Relaxed structures: Sn3Si4Ge7

Biaxial strain was applied to Sn3Si4Ge7 in the (0001) plane. Positive strain is tensile. Indices refer to the conventional cell of the ordered crystal (R3m). The atoms and the rest of the lattice relaxed, so that the only stress is the imposed one.

Sn3Si4Ge7 (R3m), relaxed in PBE (VASP):
{"group": "R3m", "cell": {"a": 4.144, "c": 71.201}, "sites": [["Ge", "3a", 0, 0, 0.1053], ["Ge", "3a", 0, 0, 0.253], ["Ge", "3a", 0, 0, 0.3866], ["Ge", "3a", 0, 0, 0.5421], ["Ge", "3a", 0, 0, 0.6755], ["Ge", "3a", 0, 0, 0.8238], ["Ge", "3a", 0, 0, 0.9643], ["Si", "3a", 0, 0, 0.2872], ["Si", "3a", 0, 0, 0.576], ["Si", "3a", 0, 0, 0.7097], ["Si", "3a", 0, 0, 0.9984], ["Sn", "3a", 0, 0, 0.1427], ["Sn", "3a", 0, 0, 0.4243], ["Sn", "3a", 0, 0, 0.8611]]}

Sn3Si4Ge7 (R3m), -1.6% biaxial strain in the (0001) plane, relaxed in PBE (VASP):
{"group": "R3m", "cell": {"a": 4.078, "c": 71.66}, "sites": [["Ge", "3a", 0, 0, 0.0356], ["Ge", "3a", 0, 0, 0.176], ["Ge", "3a", 0, 0, 0.3245], ["Ge", "3a", 0, 0, 0.4576], ["Ge", "3a", 0, 0, 0.6134], ["Ge", "3a", 0, 0, 0.7468], ["Ge", "3a", 0, 0, 0.8945], ["Si", "3a", 0, 0, 0.0017], ["Si", "3a", 0, 0, 0.2905], ["Si", "3a", 0, 0, 0.424], ["Si", "3a", 0, 0, 0.7129], ["Sn", "3a", 0, 0, 0.139], ["Sn", "3a", 0, 0, 0.5759], ["Sn", "3a", 0, 0, 0.8575]]}

Sn3Si4Ge7 (R3m), -0.8% biaxial strain in the (0001) plane, relaxed in PBE (VASP):
{"group": "R3m", "cell": {"a": 4.111, "c": 71.421}, "sites": [["Ge", "3a", 0, 0, 0.1054], ["Ge", "3a", 0, 0, 0.2531], ["Ge", "3a", 0, 0, 0.3866], ["Ge", "3a", 0, 0, 0.5422], ["Ge", "3a", 0, 0, 0.6755], ["Ge", "3a", 0, 0, 0.8239], ["Ge", "3a", 0, 0, 0.9643], ["Si", "3a", 0, 0, 0.2872], ["Si", "3a", 0, 0, 0.576], ["Si", "3a", 0, 0, 0.7096], ["Si", "3a", 0, 0, 0.9984], ["Sn", "3a", 0, 0, 0.1426], ["Sn", "3a", 0, 0, 0.4242], ["Sn", "3a", 0, 0, 0.8611]]}

Sn3Si4Ge7 (R3m), +0.8% biaxial strain in the (0001) plane, relaxed in PBE (VASP):
{"group": "R3m", "cell": {"a": 4.178, "c": 70.99}, "sites": [["Ge", "3a", 0, 0, 0.1053], ["Ge", "3a", 0, 0, 0.2529], ["Ge", "3a", 0, 0, 0.3866], ["Ge", "3a", 0, 0, 0.5419], ["Ge", "3a", 0, 0, 0.6754], ["Ge", "3a", 0, 0, 0.8237], ["Ge", "3a", 0, 0, 0.9642], ["Si", "3a", 0, 0, 0.2872], ["Si", "3a", 0, 0, 0.576], ["Si", "3a", 0, 0, 0.7097], ["Si", "3a", 0, 0, 0.9985], ["Sn", "3a", 0, 0, 0.1428], ["Sn", "3a", 0, 0, 0.4245], ["Sn", "3a", 0, 0, 0.8612]]}

Sn3Si4Ge7 (R3m), +1.6% biaxial strain in the (0001) plane, relaxed in PBE (VASP):
{"group": "R3m", "cell": {"a": 4.211, "c": 70.78}, "sites": [["Ge", "3a", 0, 0, 0.0359], ["Ge", "3a", 0, 0, 0.1764], ["Ge", "3a", 0, 0, 0.3246], ["Ge", "3a", 0, 0, 0.4582], ["Ge", "3a", 0, 0, 0.6134], ["Ge", "3a", 0, 0, 0.7471], ["Ge", "3a", 0, 0, 0.8948], ["Si", "3a", 0, 0, 0.0015], ["Si", "3a", 0, 0, 0.2902], ["Si", "3a", 0, 0, 0.424], ["Si", "3a", 0, 0, 0.7127], ["Sn", "3a", 0, 0, 0.1388], ["Sn", "3a", 0, 0, 0.5754], ["Sn", "3a", 0, 0, 0.8571]]}

Sn3Si4Ge7 (R3m), +1.6% biaxial strain in the (0001) plane, other dimensions held, relaxed in PBE (VASP):
{"group": "R3m", "cell": {"a": 4.211, "c": 71.201}, "sites": [["Ge", "3a", 0, 0, 0.0358], ["Ge", "3a", 0, 0, 0.1764], ["Ge", "3a", 0, 0, 0.3246], ["Ge", "3a", 0, 0, 0.4581], ["Ge", "3a", 0, 0, 0.6134], ["Ge", "3a", 0, 0, 0.7471], ["Ge", "3a", 0, 0, 0.8947], ["Si", "3a", 0, 0, 0.0015], ["Si", "3a", 0, 0, 0.2902], ["Si", "3a", 0, 0, 0.424], ["Si", "3a", 0, 0, 0.7128], ["Sn", "3a", 0, 0, 0.1388], ["Sn", "3a", 0, 0, 0.5754], ["Sn", "3a", 0, 0, 0.8571]]}
